Relaxed structures: SnSi7C8

Biaxial strain was applied to SnSi7C8 in the (0001) plane. Positive strain is tensile. Indices refer to the conventional cell of the ordered crystal (P3m1). The atoms and the rest of the lattice relaxed, so that the only stress is the imposed one.

SnSi7C8 (P3m1), relaxed in r2SCAN:
{"group": "P3m1", "cell": {"a": 3.138, "c": 20.639}, "sites": [["C", "1a", 0, 0, 0.2645], ["C", "1a", 0, 0, 0.5054], ["C", "1a", 0, 0, 0.7488], ["C", "1a", 0, 0, 0.9921], ["C", "1b", "1/3", "2/3", 0.1124], ["C", "1b", "1/3", "2/3", 0.6267], ["C", "1c", "2/3", "1/3", 0.3834], ["C", "1c", "2/3", "1/3", 0.87], ["Si", "1a", 0, 0, 0.0837], ["Si", "1a", 0, 0, 0.3536], ["Si", "1a", 0, 0, 0.5968], ["Si", "1a", 0, 0, 0.8402], ["Si", "1b", "1/3", "2/3", 0.7185], ["Si", "1c", "2/3", "1/3", 0.4751], ["Si", "1c", "2/3", "1/3", 0.9618], ["Sn", "1b", "1/3", "2/3", 0.219]]}

SnSi7C8 (P3m1), -2.4% biaxial strain in the (0001) plane, relaxed in r2SCAN:
{"group": "P3m1", "cell": {"a": 3.063, "c": 20.745}, "sites": [["C", "1a", 0, 0, 0.2654], ["C", "1a", 0, 0, 0.506], ["C", "1a", 0, 0, 0.749], ["C", "1a", 0, 0, 0.9921], ["C", "1b", "1/3", "2/3", 0.1124], ["C", "1b", "1/3", "2/3", 0.6272], ["C", "1c", "2/3", "1/3", 0.3841], ["C", "1c", "2/3", "1/3", 0.8703], ["Si", "1a", 0, 0, 0.083], ["Si", "1a", 0, 0, 0.3537], ["Si", "1a", 0, 0, 0.5966], ["Si", "1a", 0, 0, 0.8397], ["Si", "1b", "1/3", "2/3", 0.7182], ["Si", "1c", "2/3", "1/3", 0.4751], ["Si", "1c", "2/3", "1/3", 0.9613], ["Sn", "1b", "1/3", "2/3", 0.218]]}

SnSi7C8 (P3m1), -2.4% biaxial strain in the (0001) plane, relaxed in PBEsol:
{"group": "P3m1", "cell": {"a": 3.062, "c": 20.748}, "sites": [["C", "1a", 0, 0, 0.2653], ["C", "1a", 0, 0, 0.506], ["C", "1a", 0, 0, 0.7491], ["C", "1a", 0, 0, 0.9922], ["C", "1b", "1/3", "2/3", 0.1126], ["C", "1b", "1/3", "2/3", 0.6272], ["C", "1c", "2/3", "1/3", 0.3841], ["C", "1c", "2/3", "1/3", 0.8703], ["Si", "1a", 0, 0, 0.083], ["Si", "1a", 0, 0, 0.3536], ["Si", "1a", 0, 0, 0.5966], ["Si", "1a", 0, 0, 0.8398], ["Si", "1b", "1/3", "2/3", 0.7182], ["Si", "1c", "2/3", "1/3", 0.475], ["Si", "1c", "2/3", "1/3", 0.9613], ["Sn", "1b", "1/3", "2/3", 0.2177]]}

SnSi7C8 (P3m1), -1.2% biaxial strain in the (0001) plane, relaxed in r2SCAN:
{"group": "P3m1", "cell": {"a": 3.101, "c": 20.69}, "sites": [["C", "1a", 0, 0, 0.265], ["C", "1a", 0, 0, 0.5057], ["C", "1a", 0, 0, 0.7489], ["C", "1a", 0, 0, 0.9921], ["C", "1b", "1/3", "2/3", 0.1124], ["C", "1b", "1/3", "2/3", 0.6269], ["C", "1c", "2/3", "1/3", 0.3837], ["C", "1c", "2/3", "1/3", 0.8701], ["Si", "1a", 0, 0, 0.0833], ["Si", "1a", 0, 0, 0.3537], ["Si", "1a", 0, 0, 0.5967], ["Si", "1a", 0, 0, 0.84], ["Si", "1b", "1/3", "2/3", 0.7183], ["Si", "1c", "2/3", "1/3", 0.4751], ["Si", "1c", "2/3", "1/3", 0.9616], ["Sn", "1b", "1/3", "2/3", 0.2185]]}

SnSi7C8 (P3m1), -1.2% biaxial strain in the (0001) plane, relaxed in PBEsol:
{"group": "P3m1", "cell": {"a": 3.099, "c": 20.685}, "sites": [["C", "1a", 0, 0, 0.2649], ["C", "1a", 0, 0, 0.5057], ["C", "1a", 0, 0, 0.7489], ["C", "1a", 0, 0, 0.9921], ["C", "1b", "1/3", "2/3", 0.1125], ["C", "1b", "1/3", "2/3", 0.6269], ["C", "1c", "2/3", "1/3", 0.3837], ["C", "1c", "2/3", "1/3", 0.8702], ["Si", "1a", 0, 0, 0.0834], ["Si", "1a", 0, 0, 0.3537], ["Si", "1a", 0, 0, 0.5968], ["Si", "1a", 0, 0, 0.84], ["Si", "1b", "1/3", "2/3", 0.7184], ["Si", "1c", "2/3", "1/3", 0.4751], ["Si", "1c", "2/3", "1/3", 0.9616], ["Sn", "1b", "1/3", "2/3", 0.2182]]}

SnSi7C8 (P3m1), +1.2% biaxial strain in the (0001) plane, relaxed in r2SCAN:
{"group": "P3m1", "cell": {"a": 3.176, "c": 20.589}, "sites": [["C", "1a", 0, 0, 0.2641], ["C", "1a", 0, 0, 0.5052], ["C", "1a", 0, 0, 0.7487], ["C", "1a", 0, 0, 0.9921], ["C", "1b", "1/3", "2/3", 0.1124], ["C", "1b", "1/3", "2/3", 0.6265], ["C", "1c", "2/3", "1/3", 0.3831], ["C", "1c", "2/3", "1/3", 0.87], ["Si", "1a", 0, 0, 0.084], ["Si", "1a", 0, 0, 0.3536], ["Si", "1a", 0, 0, 0.5969], ["Si", "1a", 0, 0, 0.8404], ["Si", "1b", "1/3", "2/3", 0.7186], ["Si", "1c", "2/3", "1/3", 0.4751], ["Si", "1c", "2/3", "1/3", 0.9621], ["Sn", "1b", "1/3", "2/3", 0.2194]]}

SnSi7C8 (P3m1), +1.2% biaxial strain in the (0001) plane, relaxed in PBEsol:
{"group": "P3m1", "cell": {"a": 3.175, "c": 20.567}, "sites": [["C", "1a", 0, 0, 0.264], ["C", "1a", 0, 0, 0.5051], ["C", "1a", 0, 0, 0.7486], ["C", "1a", 0, 0, 0.9921], ["C", "1b", "1/3", "2/3", 0.1125], ["C", "1b", "1/3", "2/3", 0.6265], ["C", "1c", "2/3", "1/3", 0.383], ["C", "1c", "2/3", "1/3", 0.8699], ["Si", "1a", 0, 0, 0.0841], ["Si", "1a", 0, 0, 0.3537], ["Si", "1a", 0, 0, 0.597], ["Si", "1a", 0, 0, 0.8405], ["Si", "1b", "1/3", "2/3", 0.7187], ["Si", "1c", "2/3", "1/3", 0.4752], ["Si", "1c", "2/3", "1/3", 0.9622], ["Sn", "1b", "1/3", "2/3", 0.2192]]}

SnSi7C8 (P3m1), +2.4% biaxial strain in the (0001) plane, relaxed in r2SCAN:
{"group": "P3m1", "cell": {"a": 3.214, "c": 20.542}, "sites": [["C", "1a", 0, 0, 0.2636], ["C", "1a", 0, 0, 0.505], ["C", "1a", 0, 0, 0.7486], ["C", "1a", 0, 0, 0.9922], ["C", "1b", "1/3", "2/3", 0.1125], ["C", "1b", "1/3", "2/3", 0.6263], ["C", "1c", "2/3", "1/3", 0.3827], ["C", "1c", "2/3", "1/3", 0.8699], ["Si", "1a", 0, 0, 0.0843], ["Si", "1a", 0, 0, 0.3535], ["Si", "1a", 0, 0, 0.5969], ["Si", "1a", 0, 0, 0.8405], ["Si", "1b", "1/3", "2/3", 0.7187], ["Si", "1c", "2/3", "1/3", 0.4751], ["Si", "1c", "2/3", "1/3", 0.9623], ["Sn", "1b", "1/3", "2/3", 0.2199]]}

SnSi7C8 (P3m1), +2.4% biaxial strain in the (0001) plane, relaxed in PBEsol:
{"group": "P3m1", "cell": {"a": 3.212, "c": 20.511}, "sites": [["C", "1a", 0, 0, 0.2635], ["C", "1a", 0, 0, 0.5049], ["C", "1a", 0, 0, 0.7485], ["C", "1a", 0, 0, 0.9921], ["C", "1b", "1/3", "2/3", 0.1125], ["C", "1b", "1/3", "2/3", 0.6262], ["C", "1c", "2/3", "1/3", 0.3826], ["C", "1c", "2/3", "1/3", 0.8698], ["Si", "1a", 0, 0, 0.0844], ["Si", "1a", 0, 0, 0.3536], ["Si", "1a", 0, 0, 0.5971], ["Si", "1a", 0, 0, 0.8407], ["Si", "1b", "1/3", "2/3", 0.7188], ["Si", "1c", "2/3", "1/3", 0.4752], ["Si", "1c", "2/3", "1/3", 0.9624], ["Sn", "1b", "1/3", "2/3", 0.2197]]}

SnSi7C8 (P3m1), +2.4% biaxial strain in the (0001) plane, other dimensions held, relaxed in r2SCAN:
{"group": "P3m1", "cell": {"a": 3.214, "c": 20.639}, "sites": [["C", "1a", 0, 0, 0.2637], ["C", "1a", 0, 0, 0.5051], ["C", "1a", 0, 0, 0.7486], ["C", "1a", 0, 0, 0.9922], ["C", "1b", "1/3", "2/3", 0.1125], ["C", "1b", "1/3", "2/3", 0.6264], ["C", "1c", "2/3", "1/3", 0.3828], ["C", "1c", "2/3", "1/3", 0.87], ["Si", "1a", 0, 0, 0.0842], ["Si", "1a", 0, 0, 0.3534], ["Si", "1a", 0, 0, 0.5969], ["Si", "1a", 0, 0, 0.8405], ["Si", "1b", "1/3", "2/3", 0.7186], ["Si", "1c", "2/3", "1/3", 0.4751], ["Si", "1c", "2/3", "1/3", 0.9622], ["Sn", "1b", "1/3", "2/3", 0.2198]]}

SnSi7C8 (P3m1), +2.4% biaxial strain in the (0001) plane, other dimensions held, relaxed in PBEsol:
{"group": "P3m1", "cell": {"a": 3.212, "c": 20.625}, "sites": [["C", "1a", 0, 0, 0.2636], ["C", "1a", 0, 0, 0.505], ["C", "1a", 0, 0, 0.7486], ["C", "1a", 0, 0, 0.9921], ["C", "1b", "1/3", "2/3", 0.1125], ["C", "1b", "1/3", "2/3", 0.6263], ["C", "1c", "2/3", "1/3", 0.3827], ["C", "1c", "2/3", "1/3", 0.8699], ["Si", "1a", 0, 0, 0.0843], ["Si", "1a", 0, 0, 0.3535], ["Si", "1a", 0, 0, 0.597], ["Si", "1a", 0, 0, 0.8406], ["Si", "1b", "1/3", "2/3", 0.7187], ["Si", "1c", "2/3", "1/3", 0.4751], ["Si", "1c", "2/3", "1/3", 0.9623], ["Sn", "1b", "1/3", "2/3", 0.2196]]}
